Cu3In3SeS5 (P31m)

Cu3In3SeS5 was built from CuGaSe2 (P3m1) by replacing Ga by Al, then replacing 83.3% of the Se by S in an ordered pattern, then replacing Al by In.

Method
The geometry is from PBEsol (our DFT code, 420 eV cutoff) under symmetry constraints. Values from the hybrid HSE06 (our DFT code) and the machine-learned potential PET-OMat-S follow a separate relaxation.

Computing times, on virtual CPUs of a shared AMD EPYC server
Method | k-points | One run
PBEsol (our DFT code) | 6×6×6 | 90 s on 1 CPU
r2SCAN (our DFT code) | 6×6×6 | 88 s on 1 CPU
HSE06 (our DFT code) | 6×6×6 | 94 s on 12 CPUs
HSE06 (VASP) | 6×6×6 | not given
PET-OMat-S | n/a | 1 s on 1 CPU
One run is the wall time to compute the 12-atom cell from scratch, at fixed geometry with those k-points, plus any analysis of its bands, orbitals and charges, which differs between methods. HSE06 (VASP) takes its exact exchange from every second k-point along each axis.

The formation energy's elemental references include the S8 molecule. HSE06 tends to make a metal's bands too wide and its moments too large, so a GGA is often nearer to measurement. The density of states is a broadened average over interpolated bands, and can be 20% or more from the value at the Fermi level itself.

Structure
data_Cu3In3SeS5
_symmetry_space_group_name_H-M 'P31m'
_symmetry_Int_Tables_number 157
_cell_length_a 6.769
_cell_length_b 6.769
_cell_length_c 6.449
_cell_angle_alpha 90
_cell_angle_beta 90
_cell_angle_gamma 120
loop_
_atom_site_label
_atom_site_fract_x
_atom_site_fract_y
_atom_site_fract_z
Cu1 0 0.3501 0.0054
In1 0.3333 0.6667 0.5508
In2 0 0 0.5385
S1 0 0.3377 0.3638
S2 0.3333 0.6667 0.9254
Se1 0 0 0.929

Properties
Formation energy (eV/atom): PBEsol gives −0.427, HSE06 gives −0.543, PET-OMat-S gives −0.420
Volume per atom (Å³): PBEsol gives 21.32, HSE06 gives 22.19, PET-OMat-S gives 22.42
Bulk modulus (GPa): PBEsol gives 70, PET-OMat-S gives 59
Density of states within 0.4 eV of E_F (states/eV per atom): PBEsol gives 0.15, HSE06 gives 0.08
Shear modulus (GPa): PBEsol gives 20, PET-OMat-S gives 19

It has no band gap in PBEsol, and the states at the Fermi level are mainly Cu d and S p. It has none in HSE06 either.

Stability
At 0 K, PBEsol finds no imaginary vibration at the zone centre.